Relaxed structures: HfTi9Ge6

One point defect at a time was put into HfTi9Ge6: Hf-on-Ti antisite (site 1 of 4); Ti vacancy (site 4 of 4). The perfect cell has 32 atoms. Its lattice was held, and the atoms relaxed.

A neutral Hf-on-Ti antisite (site 1 of 4) in HfTi9Ge6 (P312), 32-atom cell, relaxed in r2SCAN:
32
Lattice="7.5934 0 0 -3.7967 6.5761 0 0 0 10.5307" pbc="T T T"
Ge 4.658 0.031 1.286
Ti -0.947 1.657 1.326
Ge 1.495 2.527 1.285
Ge 5.24 4.018 1.255
Ti 2.822 4.91 1.314
Ti -1.867 6.572 1.309
Ti 3.802 2.204 2.625
Hf -0.009 4.384 2.624
Ti 0.955 1.658 3.94
Hf -2.874 4.99 3.944
Ti 1.881 6.56 3.941
Ge 2.992 0.066 3.979
Ge 6.105 2.515 3.98
Ge 2.295 3.982 3.99
Ti 3.804 2.202 5.275
Ti -0.014 4.384 5.272
Ge 4.657 0.03 6.549
Ge 1.495 2.527 6.547
Ti -0.947 1.657 6.586
Ge 5.238 4.016 6.586
Ti 2.824 4.912 6.6
Ti -1.867 6.571 6.6
Ti 3.796 2.187 7.903
Hf 0.006 4.381 7.901
Ge 2.939 0.027 9.244
Ti 0.955 1.661 9.206
Ge 6.102 2.522 9.245
Ge 2.358 4.014 9.246
Ti -2.829 4.918 9.207
Ti 1.881 6.564 9.207
Ti 3.797 2.187 10.526
Ti 0.005 4.382 10.525

A neutral Hf-on-Ti antisite (site 1 of 4) in HfTi9Ge6 (P312), 32-atom cell, relaxed in PBEsol:
32
Lattice="7.5436 0 0 -3.7718 6.533 0 0 0 10.4359" pbc="T T T"
Ge 5.207 3.986 1.239
Ge 4.622 0.032 1.272
Ti -0.937 1.64 1.317
Ge 1.489 2.515 1.272
Ti 2.806 4.883 1.304
Ti -1.86 6.529 1.298
Ti 3.778 2.191 2.601
Hf -0.011 4.355 2.601
Ge 2.98 0.069 3.946
Ti 0.946 1.641 3.902
Ge 6.063 2.5 3.947
Hf -2.86 4.965 3.906
Ti 1.875 6.515 3.903
Ge 2.276 3.948 3.956
Ti 3.78 2.189 5.227
Ti -0.016 4.356 5.224
Ge 4.622 0.032 6.488
Ti -0.937 1.64 6.528
Ge 1.489 2.514 6.486
Ge 5.205 3.984 6.527
Ti 2.808 4.884 6.542
Ti -1.86 6.528 6.542
Ti 3.77 2.172 7.832
Hf 0.007 4.353 7.83
Ti 0.946 1.645 9.121
Ti -2.814 4.893 9.122
Ti 1.875 6.521 9.122
Ge 2.926 0.028 9.163
Ge 6.058 2.51 9.165
Ge 2.341 3.982 9.165
Ti 3.772 2.173 10.431
Ti 0.005 4.353 10.43

A neutral Ti vacancy (site 4 of 4) in HfTi9Ge6 (P312), 32-atom cell, relaxed in r2SCAN:
{"group": "P312", "cell": {"a": 7.593, "c": 10.531}, "sites": [["Ge", "6l", 0.3909, 0.0071, 0.377], ["Ge", "6l", 0.3935, 0.0092, 0.8819], ["Hf", "2h", "1/3", "2/3", 0.2498], ["Ti", "1c", "1/3", "2/3", 0], ["Ti", "1d", "1/3", "2/3", 0.5], ["Ti", "1f", "2/3", "1/3", 0.5], ["Ti", "2i", "2/3", "1/3", 0.2416], ["Ti", "6l", 0.0029, 0.2517, 0.6243], ["Ti", "6l", 0.0029, 0.2491, 0.127]]}

A neutral Ti vacancy (site 4 of 4) in HfTi9Ge6 (P312), 32-atom cell, relaxed in PBEsol:
{"group": "P312", "cell": {"a": 7.544, "c": 10.436}, "sites": [["Ge", "6l", 0.3915, 0.007, 0.3772], ["Ge", "6l", 0.3958, 0.0109, 0.8832], ["Hf", "2h", "1/3", "2/3", 0.2493], ["Ti", "1c", "1/3", "2/3", 0], ["Ti", "1d", "1/3", "2/3", 0.5], ["Ti", "1f", "2/3", "1/3", 0.5], ["Ti", "2i", "2/3", "1/3", 0.2423], ["Ti", "6l", 0.0025, 0.2512, 0.6251], ["Ti", "6l", 0.0038, 0.2478, 0.1276]]}
